Relaxed structures: Ti5Al2C3

In Ti5Al2C3, one Ti atom in 20 (site 1 of 3) was replaced by Mg, Nb or Hf. All runs used one cell of 40 atoms, in which the atoms and the lattice relaxed.

Ti5Al2C3 (R-3m), relaxed in LDA:
{"group": "R-3m", "cell": {"a": 3.023, "c": 47.776}, "sites": [["Al", "6c", 0, 0, 0.4039], ["C", "3a", 0, 0, 0], ["C", "6c", 0, 0, 0.1401], ["Ti", "3b", 0, 0, 0.5], ["Ti", "6c", 0, 0, 0.2155], ["Ti", "6c", 0, 0, 0.3097]]}

Mg substituting for Ti (site 1 of 3) in Ti5Al2C3 (R-3m), 1 in 20, relaxed in LDA:
{"group": "R-3m", "cell": {"a": 6.061, "c": 47.927}, "sites": [["Al", "6c", 0, 0, 0.0961], ["Al", "18h", 0.0026, 0.5013, 0.0964], ["C", "3b", 0, 0, 0.5], ["C", "6c", 0, 0, 0.3598], ["C", "9d", 0, 0.5, 0.5], ["C", "18h", 0.0082, 0.5041, 0.361], ["Mg", "3a", 0, 0, 0], ["Ti", "6c", 0, 0, 0.1902], ["Ti", "6c", 0, 0, 0.2839], ["Ti", "9e", 0, 0.5, 0], ["Ti", "18h", 0, 0.5, 0.8099], ["Ti", "18h", 0.0019, 0.5009, 0.7152]]}

Nb substituting for Ti (site 1 of 3) in Ti5Al2C3 (R-3m), 1 in 20, relaxed in LDA:
{"group": "R-3m", "cell": {"a": 6.061, "c": 47.763}, "sites": [["Al", "6c", 0, 0, 0.4038], ["Al", "18h", 0.0006, 0.5003, 0.5962], ["C", "3a", 0, 0, 0], ["C", "6c", 0, 0, 0.14], ["C", "9e", 0, 0.5, 0], ["C", "18h", 0.0032, 0.5016, 0.8604], ["Nb", "3b", 0, 0, 0.5], ["Ti", "6c", 0, 0, 0.2158], ["Ti", "6c", 0, 0, 0.3098], ["Ti", "9d", 0, 0.5, 0.5], ["Ti", "18h", 0, 0.5, 0.3098], ["Ti", "18h", 0.0016, 0.5008, 0.7842]]}

Hf substituting for Ti (site 1 of 3) in Ti5Al2C3 (R-3m), 1 in 20, relaxed in LDA:
{"group": "R-3m", "cell": {"a": 6.072, "c": 47.925}, "sites": [["Al", "6c", 0, 0, 0.0963], ["Al", "18h", 0.0014, 0.5007, 0.0965], ["C", "3b", 0, 0, 0.5], ["C", "6c", 0, 0, 0.36], ["C", "9d", 0, 0.5, 0.5], ["C", "18h", 0.0058, 0.5029, 0.3609], ["Hf", "3a", 0, 0, 0], ["Ti", "6c", 0, 0, 0.1902], ["Ti", "6c", 0, 0, 0.2837], ["Ti", "9e", 0, 0.5, 0], ["Ti", "18h", 0.0001, 0.5, 0.8099], ["Ti", "18h", 0.003, 0.5015, 0.284]]}
